Relaxed structures: SiC

In SiC, every Si atom was replaced by Sn or Hf. Each began in the structure of SiC, and the atoms and the lattice relaxed within its symmetry.

SiC (P3m1), unstable to distortion according to a learned potential, relaxed in rev-vdW-DF2 (Quantum ESPRESSO):
{"group": "P3m1", "cell": {"a": 2.798, "c": 9.82}, "sites": [["C", "1a", 0, 0, 0.8051], ["C", "1b", "1/3", "2/3", 0.8542], ["C", "1c", "2/3", "1/3", 0.1231], ["Si", "1a", 0, 0, 0.6034], ["Si", "1b", "1/3", "2/3", 0.0495], ["Si", "1c", "2/3", "1/3", 0.3146]]}

SiC (P3m1), unstable to distortion according to a learned potential, relaxed in LDA (GPAW):
{"group": "P3m1", "cell": {"a": 2.759, "c": 9.594}, "sites": [["C", "1a", 0, 0, 0.8032], ["C", "1b", "1/3", "2/3", 0.8514], ["C", "1c", "2/3", "1/3", 0.1266], ["Si", "1a", 0, 0, 0.5979], ["Si", "1b", "1/3", "2/3", 0.0503], ["Si", "1c", "2/3", "1/3", 0.3205]]}

SiC (P3m1), unstable to distortion according to a learned potential, relaxed in optB88-vdW (SIESTA):
{"group": "P3m1", "cell": {"a": 2.838, "c": 10.048}, "sites": [["C", "1a", 0, 0, 0.8073], ["C", "1b", "1/3", "2/3", 0.8565], ["C", "1c", "2/3", "1/3", 0.1198], ["Si", "1a", 0, 0, 0.6089], ["Si", "1b", "1/3", "2/3", 0.0485], ["Si", "1c", "2/3", "1/3", 0.309]]}

SnC (P3m1), unstable to distortion according to a learned potential, relaxed in rev-vdW-DF2 (Quantum ESPRESSO):
{"group": "P3m1", "cell": {"a": 3.143, "c": 11.727}, "sites": [["C", "1a", 0, 0, 0.8086], ["C", "1b", "1/3", "2/3", 0.8499], ["C", "1c", "2/3", "1/3", 0.126], ["Sn", "1a", 0, 0, 0.6132], ["Sn", "1b", "1/3", "2/3", 0.0393], ["Sn", "1c", "2/3", "1/3", 0.313]]}

SnC (P3m1), unstable to distortion according to a learned potential, relaxed in LDA (GPAW):
{"group": "P3m1", "cell": {"a": 3.075, "c": 11.441}, "sites": [["C", "1a", 0, 0, 0.8081], ["C", "1b", "1/3", "2/3", 0.848], ["C", "1c", "2/3", "1/3", 0.1281], ["Sn", "1a", 0, 0, 0.6102], ["Sn", "1b", "1/3", "2/3", 0.0396], ["Sn", "1c", "2/3", "1/3", 0.3161]]}

SnC (P3m1), unstable to distortion according to a learned potential, relaxed in optB88-vdW (SIESTA):
{"group": "P3m1", "cell": {"a": 3.191, "c": 11.947}, "sites": [["C", "1a", 0, 0, 0.8094], ["C", "1b", "1/3", "2/3", 0.8511], ["C", "1c", "2/3", "1/3", 0.1238], ["Sn", "1a", 0, 0, 0.6156], ["Sn", "1b", "1/3", "2/3", 0.0387], ["Sn", "1c", "2/3", "1/3", 0.3114]]}

HfC (P3m1), unstable to distortion according to a learned potential, relaxed in rev-vdW-DF2 (Quantum ESPRESSO):
{"group": "P3m1", "cell": {"a": 3.198, "c": 9.589}, "sites": [["C", "1a", 0, 0, 0.8446], ["C", "1b", "1/3", "2/3", 0.7835], ["C", "1c", "2/3", "1/3", 0.1323], ["Hf", "1a", 0, 0, 0.6168], ["Hf", "1b", "1/3", "2/3", 0.0271], ["Hf", "1c", "2/3", "1/3", 0.3456]]}

HfC (P3m1), unstable to distortion according to a learned potential, relaxed in LDA (GPAW):
{"group": "P3m1", "cell": {"a": 3.127, "c": 9.559}, "sites": [["C", "1a", 0, 0, 0.8429], ["C", "1b", "1/3", "2/3", 0.7844], ["C", "1c", "2/3", "1/3", 0.134], ["Hf", "1a", 0, 0, 0.6161], ["Hf", "1b", "1/3", "2/3", 0.0271], ["Hf", "1c", "2/3", "1/3", 0.3454]]}

HfC (P3m1), unstable to distortion according to a learned potential, relaxed in optB88-vdW (SIESTA):
{"group": "P3m1", "cell": {"a": 3.23, "c": 9.606}, "sites": [["C", "1a", 0, 0, 0.8449], ["C", "1b", "1/3", "2/3", 0.7831], ["C", "1c", "2/3", "1/3", 0.1319], ["Hf", "1a", 0, 0, 0.6164], ["Hf", "1b", "1/3", "2/3", 0.0275], ["Hf", "1c", "2/3", "1/3", 0.3463]]}
